Relaxed structures: AcScTeO6

A uniaxial stress strained AcScTeO6 along [0001]. Positive strain is tensile. Indices refer to the conventional cell of the ordered crystal (P312). The atoms and the rest of the lattice relaxed, so that the only stress is the imposed one.

AcScTeO6 (P312), relaxed in PBEsol+D3(BJ) (our DFT code):
{"group": "P312", "cell": {"a": 5.341, "c": 5.223}, "sites": [["Ac", "1d", "1/3", "2/3", 0.5], ["O", "6l", 0.355, 0.0514, 0.789], ["Sc", "1a", 0, 0, 0], ["Te", "1e", "2/3", "1/3", 0]]}

AcScTeO6 (P312), relaxed in revTPSS (VASP):
{"group": "P312", "cell": {"a": 5.4, "c": 5.312}, "sites": [["Ac", "1d", "1/3", "2/3", 0.5], ["O", "6l", 0.3574, 0.0515, 0.7912], ["Sc", "1a", 0, 0, 0], ["Te", "1e", "2/3", "1/3", 0]]}

AcScTeO6 (P312), relaxed in r2SCANh (our DFT code):
{"group": "P312", "cell": {"a": 5.358, "c": 5.305}, "sites": [["Ac", "1d", "1/3", "2/3", 0.5], ["O", "6l", 0.3584, 0.0534, 0.7942], ["Sc", "1a", 0, 0, 0], ["Te", "1e", "2/3", "1/3", 0]]}

AcScTeO6 (P312), -2% uniaxial strain along [0001], relaxed in HSE06 (our DFT code):
{"group": "P312", "cell": {"a": 5.388, "c": 5.198}, "sites": [["Ac", "1d", "1/3", "2/3", 0.5], ["O", "6l", 0.3586, 0.0541, 0.7921], ["Sc", "1a", 0, 0, 0], ["Te", "1e", "2/3", "1/3", 0]]}

AcScTeO6 (P312), -2% uniaxial strain along [0001], relaxed in PBEsol (VASP):
{"group": "P312", "cell": {"a": 5.397, "c": 5.165}, "sites": [["Ac", "1d", "1/3", "2/3", 0.5], ["O", "6l", 0.3558, 0.0522, 0.788], ["Sc", "1a", 0, 0, 0], ["Te", "1e", "2/3", "1/3", 0]]}

AcScTeO6 (P312), -2% uniaxial strain along [0001], relaxed in r2SCAN (our DFT code):
{"group": "P312", "cell": {"a": 5.399, "c": 5.207}, "sites": [["Ac", "1d", "1/3", "2/3", 0.5], ["O", "6l", 0.3578, 0.0544, 0.7909], ["Sc", "1a", 0, 0, 0], ["Te", "1e", "2/3", "1/3", 0]]}

AcScTeO6 (P312), -2% uniaxial strain along [0001], relaxed in PBEsol+D3(BJ) (our DFT code):
{"group": "P312", "cell": {"a": 5.369, "c": 5.118}, "sites": [["Ac", "1d", "1/3", "2/3", 0.5], ["O", "6l", 0.3552, 0.053, 0.7864], ["Sc", "1a", 0, 0, 0], ["Te", "1e", "2/3", "1/3", 0]]}

AcScTeO6 (P312), -2% uniaxial strain along [0001], relaxed in revTPSS (VASP):
{"group": "P312", "cell": {"a": 5.428, "c": 5.206}, "sites": [["Ac", "1d", "1/3", "2/3", 0.5], ["O", "6l", 0.3575, 0.053, 0.7887], ["Sc", "1a", 0, 0, 0], ["Te", "1e", "2/3", "1/3", 0]]}

AcScTeO6 (P312), -2% uniaxial strain along [0001], relaxed in r2SCANh (our DFT code):
{"group": "P312", "cell": {"a": 5.385, "c": 5.198}, "sites": [["Ac", "1d", "1/3", "2/3", 0.5], ["O", "6l", 0.3585, 0.0548, 0.7917], ["Sc", "1a", 0, 0, 0], ["Te", "1e", "2/3", "1/3", 0]]}

AcScTeO6 (P312), -1% uniaxial strain along [0001], relaxed in HSE06 (our DFT code):
{"group": "P312", "cell": {"a": 5.374, "c": 5.251}, "sites": [["Ac", "1d", "1/3", "2/3", 0.5], ["O", "6l", 0.3586, 0.0535, 0.7934], ["Sc", "1a", 0, 0, 0], ["Te", "1e", "2/3", "1/3", 0]]}

AcScTeO6 (P312), -1% uniaxial strain along [0001], relaxed in PBEsol (VASP):
{"group": "P312", "cell": {"a": 5.383, "c": 5.217}, "sites": [["Ac", "1d", "1/3", "2/3", 0.5], ["O", "6l", 0.3557, 0.0515, 0.7893], ["Sc", "1a", 0, 0, 0], ["Te", "1e", "2/3", "1/3", 0]]}

AcScTeO6 (P312), -1% uniaxial strain along [0001], relaxed in r2SCAN (our DFT code):
{"group": "P312", "cell": {"a": 5.385, "c": 5.26}, "sites": [["Ac", "1d", "1/3", "2/3", 0.5], ["O", "6l", 0.3577, 0.0537, 0.7922], ["Sc", "1a", 0, 0, 0], ["Te", "1e", "2/3", "1/3", 0]]}

AcScTeO6 (P312), -1% uniaxial strain along [0001], relaxed in PBEsol+D3(BJ) (our DFT code):
{"group": "P312", "cell": {"a": 5.354, "c": 5.17}, "sites": [["Ac", "1d", "1/3", "2/3", 0.5], ["O", "6l", 0.3551, 0.0522, 0.7877], ["Sc", "1a", 0, 0, 0], ["Te", "1e", "2/3", "1/3", 0]]}

AcScTeO6 (P312), -1% uniaxial strain along [0001], relaxed in revTPSS (VASP):
{"group": "P312", "cell": {"a": 5.414, "c": 5.259}, "sites": [["Ac", "1d", "1/3", "2/3", 0.5], ["O", "6l", 0.3574, 0.0523, 0.7899], ["Sc", "1a", 0, 0, 0], ["Te", "1e", "2/3", "1/3", 0]]}

AcScTeO6 (P312), -1% uniaxial strain along [0001], relaxed in r2SCANh (our DFT code):
{"group": "P312", "cell": {"a": 5.372, "c": 5.251}, "sites": [["Ac", "1d", "1/3", "2/3", 0.5], ["O", "6l", 0.3585, 0.0541, 0.793], ["Sc", "1a", 0, 0, 0], ["Te", "1e", "2/3", "1/3", 0]]}

AcScTeO6 (P312), +1% uniaxial strain along [0001], relaxed in HSE06 (our DFT code):
{"group": "P312", "cell": {"a": 5.348, "c": 5.357}, "sites": [["Ac", "1d", "1/3", "2/3", 0.5], ["O", "6l", 0.3584, 0.0522, 0.7958], ["Sc", "1a", 0, 0, 0], ["Te", "1e", "2/3", "1/3", 0]]}

AcScTeO6 (P312), +1% uniaxial strain along [0001], relaxed in PBEsol (VASP):
{"group": "P312", "cell": {"a": 5.355, "c": 5.323}, "sites": [["Ac", "1d", "1/3", "2/3", 0.5], ["O", "6l", 0.3556, 0.05, 0.7918], ["Sc", "1a", 0, 0, 0], ["Te", "1e", "2/3", "1/3", 0]]}

AcScTeO6 (P312), +1% uniaxial strain along [0001], relaxed in r2SCAN (our DFT code):
{"group": "P312", "cell": {"a": 5.359, "c": 5.366}, "sites": [["Ac", "1d", "1/3", "2/3", 0.5], ["O", "6l", 0.3575, 0.0522, 0.7947], ["Sc", "1a", 0, 0, 0], ["Te", "1e", "2/3", "1/3", 0]]}

AcScTeO6 (P312), +1% uniaxial strain along [0001], relaxed in PBEsol+D3(BJ) (our DFT code):
{"group": "P312", "cell": {"a": 5.327, "c": 5.275}, "sites": [["Ac", "1d", "1/3", "2/3", 0.5], ["O", "6l", 0.355, 0.0506, 0.7902], ["Sc", "1a", 0, 0, 0], ["Te", "1e", "2/3", "1/3", 0]]}

AcScTeO6 (P312), +1% uniaxial strain along [0001], relaxed in revTPSS (VASP):
{"group": "P312", "cell": {"a": 5.386, "c": 5.365}, "sites": [["Ac", "1d", "1/3", "2/3", 0.5], ["O", "6l", 0.3573, 0.0508, 0.7924], ["Sc", "1a", 0, 0, 0], ["Te", "1e", "2/3", "1/3", 0]]}

AcScTeO6 (P312), +1% uniaxial strain along [0001], relaxed in r2SCANh (our DFT code):
{"group": "P312", "cell": {"a": 5.345, "c": 5.358}, "sites": [["Ac", "1d", "1/3", "2/3", 0.5], ["O", "6l", 0.3583, 0.0527, 0.7955], ["Sc", "1a", 0, 0, 0], ["Te", "1e", "2/3", "1/3", 0]]}

AcScTeO6 (P312), +2% uniaxial strain along [0001], relaxed in HSE06 (our DFT code):
{"group": "P312", "cell": {"a": 5.336, "c": 5.41}, "sites": [["Ac", "1d", "1/3", "2/3", 0.5], ["O", "6l", 0.3584, 0.0515, 0.797], ["Sc", "1a", 0, 0, 0], ["Te", "1e", "2/3", "1/3", 0]]}

AcScTeO6 (P312), +2% uniaxial strain along [0001], relaxed in PBEsol (VASP):
{"group": "P312", "cell": {"a": 5.342, "c": 5.375}, "sites": [["Ac", "1d", "1/3", "2/3", 0.5], ["O", "6l", 0.3555, 0.0492, 0.793], ["Sc", "1a", 0, 0, 0], ["Te", "1e", "2/3", "1/3", 0]]}

AcScTeO6 (P312), +2% uniaxial strain along [0001], relaxed in r2SCAN (our DFT code):
{"group": "P312", "cell": {"a": 5.346, "c": 5.419}, "sites": [["Ac", "1d", "1/3", "2/3", 0.5], ["O", "6l", 0.3575, 0.0515, 0.7959], ["Sc", "1a", 0, 0, 0], ["Te", "1e", "2/3", "1/3", 0]]}

AcScTeO6 (P312), +2% uniaxial strain along [0001], relaxed in PBEsol+D3(BJ) (our DFT code):
{"group": "P312", "cell": {"a": 5.313, "c": 5.327}, "sites": [["Ac", "1d", "1/3", "2/3", 0.5], ["O", "6l", 0.3549, 0.0498, 0.7915], ["Sc", "1a", 0, 0, 0], ["Te", "1e", "2/3", "1/3", 0]]}

AcScTeO6 (P312), +2% uniaxial strain along [0001], relaxed in revTPSS (VASP):
{"group": "P312", "cell": {"a": 5.373, "c": 5.418}, "sites": [["Ac", "1d", "1/3", "2/3", 0.5], ["O", "6l", 0.3572, 0.05, 0.7936], ["Sc", "1a", 0, 0, 0], ["Te", "1e", "2/3", "1/3", 0]]}

AcScTeO6 (P312), +2% uniaxial strain along [0001], relaxed in r2SCANh (our DFT code):
{"group": "P312", "cell": {"a": 5.332, "c": 5.411}, "sites": [["Ac", "1d", "1/3", "2/3", 0.5], ["O", "6l", 0.3583, 0.052, 0.7967], ["Sc", "1a", 0, 0, 0], ["Te", "1e", "2/3", "1/3", 0]]}

AcScTeO6 (P312), +2% uniaxial strain along [0001], other dimensions held, relaxed in HSE06 (our DFT code):
{"group": "P312", "cell": {"a": 5.361, "c": 5.41}, "sites": [["Ac", "1d", "1/3", "2/3", 0.5], ["O", "6l", 0.3587, 0.0519, 0.7974], ["Sc", "1a", 0, 0, 0], ["Te", "1e", "2/3", "1/3", 0]]}

AcScTeO6 (P312), +2% uniaxial strain along [0001], other dimensions held, relaxed in PBEsol (VASP):
{"group": "P312", "cell": {"a": 5.369, "c": 5.375}, "sites": [["Ac", "1d", "1/3", "2/3", 0.5], ["O", "6l", 0.3558, 0.0495, 0.7935], ["Sc", "1a", 0, 0, 0], ["Te", "1e", "2/3", "1/3", 0]]}

AcScTeO6 (P312), +2% uniaxial strain along [0001], other dimensions held, relaxed in r2SCAN (our DFT code):
{"group": "P312", "cell": {"a": 5.372, "c": 5.419}, "sites": [["Ac", "1d", "1/3", "2/3", 0.5], ["O", "6l", 0.3578, 0.0519, 0.7963], ["Sc", "1a", 0, 0, 0], ["Te", "1e", "2/3", "1/3", 0]]}

AcScTeO6 (P312), +2% uniaxial strain along [0001], other dimensions held, relaxed in PBEsol+D3(BJ) (our DFT code):
{"group": "P312", "cell": {"a": 5.341, "c": 5.327}, "sites": [["Ac", "1d", "1/3", "2/3", 0.5], ["O", "6l", 0.3552, 0.0501, 0.792], ["Sc", "1a", 0, 0, 0], ["Te", "1e", "2/3", "1/3", 0]]}

AcScTeO6 (P312), +2% uniaxial strain along [0001], other dimensions held, relaxed in revTPSS (VASP):
{"group": "P312", "cell": {"a": 5.4, "c": 5.418}, "sites": [["Ac", "1d", "1/3", "2/3", 0.5], ["O", "6l", 0.3576, 0.0504, 0.7941], ["Sc", "1a", 0, 0, 0], ["Te", "1e", "2/3", "1/3", 0]]}

AcScTeO6 (P312), +2% uniaxial strain along [0001], other dimensions held, relaxed in r2SCANh (our DFT code):
{"group": "P312", "cell": {"a": 5.358, "c": 5.411}, "sites": [["Ac", "1d", "1/3", "2/3", 0.5], ["O", "6l", 0.3586, 0.0524, 0.7971], ["Sc", "1a", 0, 0, 0], ["Te", "1e", "2/3", "1/3", 0]]}
